Relaxed structures: La2YAlO6

In La2YAlO6, every La atom was replaced by Sc or Lu. Each began in the structure of La2YAlO6, and the atoms and the lattice relaxed within its symmetry.

La2YAlO6 (R-3), relaxed in WC (SIESTA):
{"group": "R-3", "cell": {"a": 5.749, "c": 13.543}, "sites": [["Al", "3b", 0, 0, 0.5], ["La", "6c", 0, 0, 0.2575], ["O", "18f", 0.0309, 0.4307, 0.2482], ["Y", "3a", 0, 0, 0]]}

Sc2YAlO6 (R-3), relaxed in LDA (GPAW):
{"group": "R-3", "cell": {"a": 5.397, "c": 13.459}, "sites": [["Al", "3b", 0, 0, 0.5], ["O", "18f", 0.0019, 0.7191, 0.5874], ["Sc", "6c", 0, 0, 0.2938], ["Y", "3a", 0, 0, 0]]}

Sc2YAlO6 (R-3), relaxed in WC (SIESTA):
{"group": "R-3", "cell": {"a": 5.462, "c": 13.604}, "sites": [["Al", "3b", 0, 0, 0.5], ["O", "18f", 0.0023, 0.2828, 0.5874], ["Sc", "6c", 0, 0, 0.2925], ["Y", "3a", 0, 0, 0]]}

Lu2YAlO6 (R-3), held on the lattice of La2YAlO6, relaxed in LDA (GPAW):
{"group": "R-3", "cell": {"a": 5.691, "c": 13.402}, "sites": [["Al", "3b", 0, 0, 0.5], ["Lu", "6c", 0, 0, 0.2856], ["O", "18f", 0.0219, 0.2858, 0.5877], ["Y", "3a", 0, 0, 0]]}
